Relaxed structures: GeSi5N8

In GeSi5N8, one Si atom in 10 (site 4 of 5) was replaced by Al, Ga or In. All runs used one cell of 28 atoms, in which the atoms and the lattice relaxed.

Al substituting for Si (site 4 of 5) in GeSi5N8 (Pm), 1 in 10, spin-polarized, relaxed in PBEsol (Quantum ESPRESSO):
28
Lattice="0 -5.9047 0 7.7171 0 0.0274 -3.8347 2.9523 6.717" pbc="T T T"
N 5.318 -2.952 0.135
N 5.297 0 0.139
Ge 5.292 -4.416 1.184
Ge 5.292 -1.489 1.184
Si 2.237 -4.433 1.557
Si 2.237 -1.471 1.557
N 1.41 -2.952 2.018
N 1.478 0 1.99
N -1.021 -4.368 2.278
N 3.824 -4.41 2.294
N -1.021 -1.537 2.278
N 3.824 -1.495 2.294
Si -0.201 -2.952 2.729
Al -0.19 0 2.759
Si 4.088 -1.479 4.02
Si 4.088 1.479 4.02
N 0.009 -2.952 4.486
N 4.902 0 4.535
N 4.894 -2.952 4.554
N 0.017 0 4.58
N 2.47 -1.477 4.691
N 2.47 1.477 4.691
Si 1.633 -2.952 5.136
Si 1.633 0 5.147
Si -1.394 -2.952 5.558
Si -1.39 0 5.566
N -1.42 -1.476 6.52
N -1.42 1.476 6.52

Ga substituting for Si (site 4 of 5) in GeSi5N8 (Pm), 1 in 10, spin-polarized, relaxed in PBEsol (Quantum ESPRESSO):
28
Lattice="0 -5.9178 0 7.738 0 0.0283 -3.8444 2.9589 6.7244" pbc="T T T"
N 5.327 -2.959 0.134
N 5.315 0 0.141
Ge 5.295 -4.423 1.181
Ge 5.295 -1.495 1.181
Si 2.256 -4.437 1.558
Si 2.256 -1.481 1.558
N 1.419 -2.959 2.022
N 1.52 0 1.986
N 3.836 -4.415 2.298
N -1.042 -4.348 2.273
N -1.042 -1.57 2.273
N 3.836 -1.503 2.298
Si -0.192 -2.959 2.732
Ga -0.197 0 2.754
Si 4.099 -1.483 4.023
Si 4.099 1.483 4.023
N 0.009 -2.959 4.492
N 4.912 0 4.542
N 4.903 -2.959 4.567
N 0.021 0 4.616
N 2.476 -1.481 4.695
N 2.476 1.481 4.695
Si 1.638 -2.959 5.142
Si 1.646 0 5.157
Si -1.4 -2.959 5.564
Si -1.404 0 5.577
N -1.425 -1.479 6.527
N -1.425 1.479 6.527

In substituting for Si (site 4 of 5) in GeSi5N8 (Pm), 1 in 10, spin-polarized, relaxed in PBEsol (Quantum ESPRESSO):
28
Lattice="0 -5.9795 0 7.7913 0 0.0551 -3.8478 2.9898 6.7715" pbc="T T T"
N 5.401 -2.99 0.16
N 5.35 0 0.161
Ge 5.322 -4.458 1.192
Ge 5.322 -1.522 1.192
Si 2.313 -4.464 1.564
Si 2.313 -1.515 1.564
N 1.443 -2.99 2.036
N 1.669 0 1.968
N 3.878 -4.435 2.332
N -1.106 -4.309 2.274
N -1.106 -1.67 2.274
N 3.878 -1.544 2.332
Si -0.186 -2.99 2.743
In -0.183 0 2.796
Si 4.139 -1.506 4.067
Si 4.139 1.506 4.067
N 0.02 -2.99 4.52
N 4.937 -2.99 4.637
N 4.957 0 4.588
N 2.505 -1.497 4.745
N 2.505 1.497 4.745
N 0.053 0 4.796
Si 1.656 -2.99 5.191
Si 1.699 0 5.242
Si -1.405 -2.99 5.599
Si -1.428 0 5.644
N -1.439 -1.496 6.573
N -1.439 1.496 6.573
